Tetragonal Cr2In from first principles

Cr2In was modelled from Cr2Al (I4/mmm) by replacing Al by In.

The geometry is from r2SCAN (VASP, 450 eV cutoff) under symmetry constraints. Values from PBEsol (VASP), the machine-learned potential SevenNet-l3i5 and LAK (VASP) follow a separate relaxation.

Computing times, on virtual CPUs of a shared Intel Xeon server
Method | k-points | One run
r2SCAN (VASP) | 13×13×13 | not given
r2SCAN (GPAW) | 13×13×13 | 2 min on 8 CPUs
PBEsol (VASP) | 13×13×13 | not given
LAK (VASP) | 13×13×13 | not given
SevenNet-l3i5 | n/a | under 1 s on 1 CPU
One run is the wall time to compute the 3-atom cell from scratch, at fixed geometry with those k-points, plus any analysis of its bands, orbitals and charges, which differs between methods.

The properties listed below are for a state with no moment on Cr. The Fermi velocity is from interpolated bands, which at times puts it 10 to 20% too low. The density of states is a broadened average over interpolated bands, and can be 20% or more from the value at the Fermi level itself.

Property | r2SCAN | PBEsol | SevenNet-l3i5 | LAK
Formation energy (eV/atom) | 0.436 | 0.266 | 0.232 | 0.666
Volume per atom (Å³) | 14.33 | 14.10 | 14.49 | 15.03
Bulk modulus (GPa) | n/a | 177 | n/a | n/a
Density of states at E_F (states/eV per atom) | 0.78 | 0.91 | n/a | 0.74
Shear modulus (GPa) | n/a | 89 | n/a | n/a
Debye temperature from elasticity (K) | n/a | 443 | n/a | n/a
Highest phonon at Γ (cm⁻¹) | 354 | 346 | 249 | n/a
Mean Fermi velocity (10⁵ m/s) | 3.4 | 2.8 | n/a | 3.5

It has no band gap in r2SCAN, and the states at the Fermi level are mainly Cr d.

At 0 K, r2SCAN finds no imaginary vibration at the zone centre, though SevenNet-l3i5 finds it unstable, with imaginary vibration at the zone centre (down to 94i cm⁻¹). In r2SCAN it is unstable against its elements.

The crystal is tetragonal (I4/mmm). Its primitive cell in POSCAR format:
Cr2In
1.0
-3.0123 0 0
0 3.0123 0
1.5062 -1.5062 -4.7379
In Cr
1 2
Direct
0 0 0
0.6943 0.6943 0.3885
0.3057 0.3057 0.6115